Relaxed structures: Ta7Cr6

Films of Ta7Cr6 with (10-11) faces were cut to different thicknesses. Each has the bulk's composition, and bare surfaces. The in-plane lattice was held at the bulk's, and all atoms relaxed.

Ta7Cr6 (R-3m), relaxed in r2SCAN+rVV10:
{"group": "R-3m", "cell": {"a": 4.922, "c": 27.926}, "sites": [["Cr", "18h", 0.0075, 0.5037, 0.4096], ["Ta", "3a", 0, 0, 0], ["Ta", "6c", 0, 0, 0.1676], ["Ta", "6c", 0, 0, 0.3516], ["Ta", "6c", 0, 0, 0.453]]}

The (10-11) surface of Ta7Cr6 (R-3m), 4.2 Å film, relaxed in r2SCAN:
13
Lattice="9.7616 0.0128 0 -1.2532 4.7723 0 0 0 16.8101" pbc="T T F"
Ta 3.792 0.996 6.779
Ta 0.829 0.218 7.108
Cr 1.921 3.055 7.067
Ta 4.382 3.702 7.827
Cr 7.871 0.617 7.986
Cr 7.159 3.33 7.986
Ta 0.003 2.552 8.405
Cr 2.609 1.786 8.824
Cr 1.897 4.499 8.824
Ta 5.386 1.414 8.983
Ta 0.431 0.113 9.703
Cr 7.847 2.061 9.743
Ta 5.976 4.12 10.031

The (10-11) surface of Ta7Cr6 (R-3m), 4.2 Å film, relaxed in PBEsol:
13
Lattice="9.6733 0 0 -1.2482 4.7529 0 0 0 16.8101" pbc="T T F"
Ta 3.712 0.975 6.821
Ta 0.85 0.223 7.113
Cr 1.904 3.04 7.051
Ta 4.296 3.668 7.827
Cr 7.807 0.589 7.874
Cr 7.089 3.323 7.874
Ta 0 2.54 8.405
Cr 2.585 1.758 8.936
Cr 1.867 4.492 8.936
Ta 5.377 1.412 8.983
Ta 0.398 0.105 9.698
Cr 7.77 2.04 9.759
Ta 5.962 4.106 9.989

The (10-11) surface of Ta7Cr6 (R-3m), 4.2 Å film, relaxed in r2SCAN+rVV10:
13
Lattice="9.7329 0.0115 0 -1.2502 4.7605 0 0 0 16.8101" pbc="T T F"
Ta 3.777 0.992 6.785
Ta 0.832 0.218 7.106
Cr 1.918 3.048 7.07
Ta 4.364 3.69 7.825
Cr 7.847 0.613 7.961
Cr 7.135 3.322 7.961
Ta 0.003 2.545 8.405
Cr 2.604 1.78 8.849
Cr 1.892 4.489 8.849
Ta 5.375 1.411 8.986
Ta 0.424 0.111 9.704
Cr 7.821 2.054 9.74
Ta 5.962 4.11 10.025

The (10-11) surface of Ta7Cr6 (R-3m), 8.4 Å film, relaxed in r2SCAN:
26
Lattice="9.7616 0.0128 0 -1.2532 4.7723 0 0 0 21.0165" pbc="T T F"
Ta 3.927 1.031 6.761
Cr 1.996 3.075 6.82
Ta 1.152 0.303 7.062
Ta 4.348 3.692 7.803
Cr 7.99 0.526 7.959
Cr 7.218 3.467 7.959
Ta -0.077 2.531 8.216
Cr 2.453 1.895 8.86
Cr 1.814 4.327 8.86
Ta 5.266 1.383 9.165
Ta 0.427 0.112 9.887
Cr 7.998 2.1 10.105
Ta 6.176 4.173 10.33
Ta 3.596 3.495 10.687
Cr 3.027 0.795 10.912
Ta 0.837 2.77 11.129
Ta 5.759 1.512 11.852
Cr 8.572 1.001 12.157
Cr 7.958 3.34 12.157
Ta 1.34 0.352 12.801
Cr 3.034 2.369 13.057
Cr 2.554 4.2 13.057
Ta 5.424 3.975 13.214
Ta 0.111 2.58 13.954
Cr 7.776 4.593 14.196
Ta 7.098 1.864 14.256

The (10-11) surface of Ta7Cr6 (R-3m), 8.4 Å film, relaxed in PBEsol:
26
Lattice="9.6733 0 0 -1.2482 4.7529 0 0 0 21.0165" pbc="T T F"
Ta 3.855 1.012 6.787
Cr 1.957 3.054 6.819
Ta 1.116 0.293 7.077
Ta 4.301 3.67 7.822
Cr 7.894 0.532 7.968
Cr 7.137 3.415 7.968
Ta -0.071 2.522 8.225
Cr 2.424 1.878 8.883
Cr 1.786 4.309 8.883
Ta 5.218 1.37 9.169
Ta 0.417 0.11 9.891
Cr 7.912 2.078 10.091
Ta 6.112 4.145 10.326
Ta 3.561 3.476 10.691
Cr 3.01 0.79 10.926
Ta 0.831 2.759 11.126
Ta 5.703 1.498 11.848
Cr 8.497 0.991 12.134
Cr 7.887 3.312 12.134
Ta 1.319 0.346 12.791
Cr 3.028 2.336 13.048
Cr 2.536 4.206 13.048
Ta 5.372 3.951 13.194
Ta 0.132 2.575 13.94
Ta 7.067 1.856 14.23
Cr 7.717 4.567 14.198

The (10-11) surface of Ta7Cr6 (R-3m), 8.4 Å film, relaxed in r2SCAN+rVV10:
26
Lattice="9.7329 0.0115 0 -1.2502 4.7605 0 0 0 21.0165" pbc="T T F"
Ta 3.921 1.03 6.763
Cr 1.99 3.067 6.819
Ta 1.147 0.301 7.064
Ta 4.34 3.684 7.808
Cr 7.962 0.531 7.96
Cr 7.196 3.449 7.96
Ta -0.077 2.524 8.221
Cr 2.445 1.89 8.862
Cr 1.808 4.316 8.862
Ta 5.252 1.379 9.169
Ta 0.424 0.111 9.889
Cr 7.972 2.094 10.105
Ta 6.157 4.161 10.327
Ta 3.585 3.486 10.69
Cr 3.02 0.793 10.911
Ta 0.836 2.764 11.128
Ta 5.74 1.508 11.848
Cr 8.547 0.997 12.155
Cr 7.934 3.331 12.155
Ta 1.336 0.351 12.796
Cr 3.03 2.355 13.057
Cr 2.546 4.198 13.057
Ta 5.402 3.963 13.208
Ta 0.112 2.574 13.953
Cr 7.752 4.58 14.197
Ta 7.071 1.857 14.253

The (10-11) surface of Ta7Cr6 (R-3m), 12.6 Å film, relaxed in r2SCAN:
39
Lattice="9.7616 0.0128 0 -1.2532 4.7723 0 0 0 25.223" pbc="T T F"
Ta 3.95 1.037 6.744
Cr 2.024 3.082 6.801
Ta 1.176 0.309 7.03
Ta 4.359 3.696 7.812
Cr 7.974 0.529 7.95
Cr 7.205 3.457 7.95
Ta -0.086 2.528 8.199
Cr 2.458 1.901 8.84
Cr 1.822 4.324 8.84
Ta 5.255 1.38 9.175
Ta 0.402 0.106 9.823
Cr 7.998 2.1 10.139
Ta 6.177 4.173 10.331
Ta 3.621 3.502 10.72
Cr 3.078 0.808 10.884
Ta 0.881 2.782 11.082
Ta 5.747 1.509 11.906
Cr 8.565 1.006 12.193
Cr 7.955 3.332 12.193
Ta 1.26 0.331 12.611
Cr 3.074 2.115 13.03
Cr 2.463 4.441 13.03
Ta 5.282 3.938 13.317
Ta 0.385 2.652 14.14
Cr 7.95 4.638 14.339
Ta 7.408 1.945 14.503
Ta 4.851 1.274 14.892
Cr 3.03 3.346 15.084
Ta 2.118 0.556 15.4
Ta 5.773 4.067 16.048
Cr 9.207 1.123 16.383
Cr 8.57 3.546 16.383
Ta 1.352 2.906 17.024
Cr 4.307 0.145 17.273
Cr 3.823 1.99 17.273
Ta 6.669 1.751 17.411
Ta 1.344 0.353 18.193
Cr 9.004 2.365 18.422
Ta 7.079 4.41 18.479

The (10-11) surface of Ta7Cr6 (R-3m), 12.6 Å film, relaxed in PBEsol:
39
Lattice="9.6733 0 0 -1.2482 4.7529 0 0 0 25.223" pbc="T T F"
Ta 3.867 1.016 6.779
Cr 1.969 3.057 6.813
Ta 1.122 0.295 7.061
Ta 4.305 3.671 7.838
Cr 7.86 0.534 7.97
Cr 7.109 3.397 7.97
Ta -0.091 2.516 8.216
Cr 2.423 1.884 8.87
Cr 1.788 4.303 8.87
Ta 5.211 1.368 9.182
Ta 0.391 0.103 9.836
Cr 7.906 2.076 10.131
Ta 6.115 4.146 10.343
Ta 3.581 3.481 10.729
Cr 3.046 0.8 10.891
Ta 0.864 2.767 11.09
Ta 5.693 1.495 11.91
Cr 8.483 0.994 12.195
Cr 7.877 3.302 12.195
Ta 1.248 0.328 12.611
Cr 3.045 2.107 13.028
Cr 2.439 4.414 13.028
Ta 5.228 3.913 13.313
Ta 0.384 2.641 14.133
Cr 7.875 4.608 14.332
Ta 7.34 1.928 14.494
Ta 4.806 1.262 14.88
Cr 3.015 3.332 15.092
Ta 2.105 0.553 15.387
Ta 5.711 4.04 16.041
Cr 9.134 1.106 16.353
Cr 8.498 3.525 16.353
Ta 1.34 2.892 17.007
Cr 4.309 0.121 17.253
Cr 3.813 2.012 17.253
Ta 6.617 1.738 17.384
Ta 1.374 0.361 18.162
Cr 8.952 2.351 18.41
Ta 7.054 4.393 18.444

The (10-11) surface of Ta7Cr6 (R-3m), 12.6 Å film, relaxed in r2SCAN+rVV10:
39
Lattice="9.7329 0.0115 0 -1.2502 4.7605 0 0 0 25.223" pbc="T T F"
Ta 3.942 1.035 6.753
Cr 2.016 3.074 6.805
Ta 1.168 0.307 7.036
Ta 4.351 3.687 7.824
Cr 7.944 0.535 7.957
Cr 7.182 3.437 7.957
Ta -0.087 2.521 8.207
Cr 2.45 1.896 8.847
Cr 1.815 4.313 8.847
Ta 5.242 1.377 9.184
Ta 0.399 0.105 9.83
Cr 7.972 2.094 10.141
Ta 6.158 4.162 10.334
Ta 3.61 3.492 10.725
Cr 3.068 0.806 10.887
Ta 0.877 2.775 11.085
Ta 5.729 1.505 11.909
Cr 8.54 1.003 12.195
Cr 7.931 3.322 12.195
Ta 1.256 0.33 12.611
Cr 3.064 2.109 13.028
Cr 2.455 4.429 13.028
Ta 5.266 3.927 13.314
Ta 0.385 2.645 14.137
Cr 7.927 4.626 14.336
Ta 7.385 1.939 14.498
Ta 4.837 1.27 14.889
Cr 3.023 3.338 15.082
Ta 2.114 0.555 15.393
Ta 5.753 4.055 16.039
Cr 9.18 1.119 16.376
Cr 8.545 3.536 16.376
Ta 1.35 2.899 17.016
Cr 4.302 0.136 17.266
Cr 3.813 1.995 17.266
Ta 6.644 1.745 17.399
Ta 1.344 0.353 18.187
Cr 8.979 2.358 18.418
Ta 7.053 4.397 18.47
